Relaxed structures: Th2Ag

Films of Th2Ag with (101) faces were cut to different thicknesses. Each has the bulk's composition, and bare surfaces. The in-plane lattice was held at the bulk's, and all atoms relaxed.

The (101) surface of Th2Ag (I4/mcm), 4.5 Å film, relaxed in r2SCAN:
6
Lattice="6.1153 -0.0059 0 -1.3734 5.959 0 0 0 16.1302" pbc="T T F"
Th 1.112 2.82 6.717
Ag 4.106 1.659 6.805
Th 4.253 4.766 7.428
Th 1.129 5.542 8.702
Ag 2.65 2.69 9.325
Th 5.644 1.529 9.414

The (101) surface of Th2Ag (I4/mcm), 4.5 Å film, relaxed in PBEsol:
6
Lattice="6.0218 -0.0062 0 -1.3528 5.8679 0 0 0 16.1302" pbc="T T F"
Th 1.098 2.771 6.743
Ag 4.03 1.608 6.804
Th 4.188 4.684 7.417
Th 1.111 5.466 8.713
Ag 2.623 2.674 9.326
Th 5.554 1.511 9.387

The (101) surface of Th2Ag (I4/mcm), 6.8 Å film, relaxed in r2SCAN:
9
Lattice="6.1153 -0.0059 0 -1.3734 5.959 0 0 0 18.3996" pbc="T T F"
Th 1.1 2.481 6.656
Ag 4.132 1.592 6.805
Th 4.333 4.799 7.405
Th 1.087 5.454 8.787
Ag 2.698 2.726 9.2
Th -0.397 1.771 9.612
Th 4.354 4.783 10.994
Ag 1.272 3.87 11.594
Th 2.817 1.113 11.744

The (101) surface of Th2Ag (I4/mcm), 6.8 Å film, relaxed in PBEsol:
9
Lattice="6.0218 -0.0062 0 -1.3528 5.8679 0 0 0 18.3996" pbc="T T F"
Th 1.051 2.438 6.697
Ag 4.041 1.56 6.851
Th 4.281 4.734 7.42
Th 1.078 5.388 8.794
Ag 2.672 2.703 9.2
Th -0.376 1.756 9.605
Th 4.292 4.725 10.979
Ag 1.252 3.781 11.549
Th 2.776 1.064 11.702

The (101) surface of Th2Ag (I4/mcm), 9.1 Å film, relaxed in r2SCAN:
12
Lattice="6.1153 -0.0059 0 -1.3734 5.959 0 0 0 20.669" pbc="T T F"
Th 1.085 2.599 6.678
Ag 4.129 1.702 6.764
Th 4.246 4.846 7.373
Th 1.087 5.522 8.675
Ag 2.71 2.736 9.224
Th -0.386 1.781 9.58
Th 4.404 4.749 11.089
Ag 1.308 3.793 11.445
Th 2.931 1.007 11.994
Th -0.228 1.684 13.296
Ag -0.111 4.827 13.905
Th 2.933 3.931 13.991

The (101) surface of Th2Ag (I4/mcm), 9.1 Å film, relaxed in PBEsol:
12
Lattice="6.0218 -0.0062 0 -1.3528 5.8679 0 0 0 20.669" pbc="T T F"
Th 1.032 2.525 6.739
Ag 4.033 1.64 6.824
Th 4.197 4.756 7.4
Th 1.075 5.429 8.721
Ag 2.671 2.697 9.234
Th -0.386 1.748 9.602
Th 4.343 4.681 11.068
Ag 1.286 3.732 11.435
Th 2.882 1.001 11.948
Th -0.241 1.673 13.269
Ag -0.076 4.79 13.845
Th 2.925 3.905 13.93

The (101) surface of Th2Ag (I4/mcm), 11.3 Å film, relaxed in r2SCAN:
15
Lattice="6.1153 -0.0059 0 -1.3734 5.959 0 0 0 22.9385" pbc="T T F"
Th 1.085 2.48 6.619
Ag 4.132 1.663 6.764
Th 4.274 4.842 7.387
Th 1.05 5.486 8.706
Ag 2.674 2.74 9.155
Th -0.408 1.814 9.572
Th 4.362 4.728 11.045
Ag 1.306 3.786 11.469
Th 2.914 1.016 11.894
Th -0.234 1.675 13.366
Ag -0.019 4.886 13.784
Th 3.02 3.917 14.232
Th 3.045 0.956 15.552
Ag -0.022 0.107 16.174
Th 0.082 3.279 16.32

The (101) surface of Th2Ag (I4/mcm), 11.3 Å film, relaxed in PBEsol:
15
Lattice="6.0218 -0.0062 0 -1.3528 5.8679 0 0 0 22.9385" pbc="T T F"
Th 1.049 2.426 6.695
Ag 4.051 1.619 6.842
Th 4.234 4.762 7.439
Th 1.06 5.405 8.758
Ag 2.644 2.7 9.192
Th -0.394 1.782 9.604
Th 4.3 4.661 11.051
Ag 1.289 3.733 11.469
Th 2.874 1.007 11.888
Th -0.235 1.656 13.335
Ag -0.02 4.822 13.747
Th 2.971 3.883 14.18
Th 2.987 0.965 15.5
Ag 5.986 0.077 16.097
Th 0.07 3.206 16.243
